Computed properties of NbW2ZrSi4 (Pm)

This crystal was built from HfW2TiSi4 (Pm; itself made from TiSi by substitution) by replacing Ti by Zr, then replacing Hf by Nb.

Structure relaxed by r2SCAN in our DFT code. Relaxed separately: PBEsol (our DFT code) and the machine-learned potential PET-OMat-S.

Computing times, on virtual CPUs of a shared Intel Xeon (Granite Rapids) server
Method | k-points | One run
r2SCAN (our DFT code) | 5×8×3 | 3.3 min on 2 CPUs
r2SCAN (VASP) | 5×8×3 | not given
PBEsol (our DFT code) | 5×8×3 | 3.4 min on 1 CPU
r2SCAN+SOC (our DFT code) | 5×8×3 | 20 min on 2 CPUs
PET-OMat-S | n/a | under 1 s on 1 CPU
One run is the wall time to compute the 16-atom cell from scratch, at fixed geometry with those k-points, plus any analysis of its bands, orbitals and charges, which differs between methods.

The density of states is a broadened average over interpolated bands, and can be 20% or more from the value at the Fermi level itself.

The crystal is monoclinic (Pm). Its primitive cell in extended XYZ format, in Å:
16
Lattice="-6.1495 0 0.1011 0 4.0361 0 0.1581 0 -9.8389" pbc="T T T"
Si -2.865 0 -5.701
Si -3.243 2.018 -9.008
Si -0.098 2.018 -8.081
Si -5.632 0 -6.647
Si -2.937 0 -0.659
Si -3.341 2.018 -4.132
Si -0.144 2.018 -3.119
Si -5.691 0 -1.638
Zr -1.009 2.018 -5.614
Zr -1.083 2.018 -0.647
Nb -1.931 0 -3.109
Nb -5.003 0 -4.158
W -1.844 0 -8.053
W -4.077 2.018 -6.65
W -4.889 0 -9.041
W -4.145 2.018 -1.646

Property | Method and value
Formation energy (eV/atom) | r2SCAN gives −0.341, PBEsol gives −0.417, PET-OMat-S gives −0.353
Volume per atom (Å³) | r2SCAN gives 15.26, PBEsol gives 15.08, PET-OMat-S gives 15.43
Bulk modulus (GPa) | PET-OMat-S gives 186
Density of states within 0.4 eV of E_F (states/eV per atom) | r2SCAN gives 0.49, PBEsol gives 0.53

It has no band gap in r2SCAN, and the states at the Fermi level are mainly W d and Nb d.

At 0 K, PET-OMat-S finds a vibration that is very soft or unstable.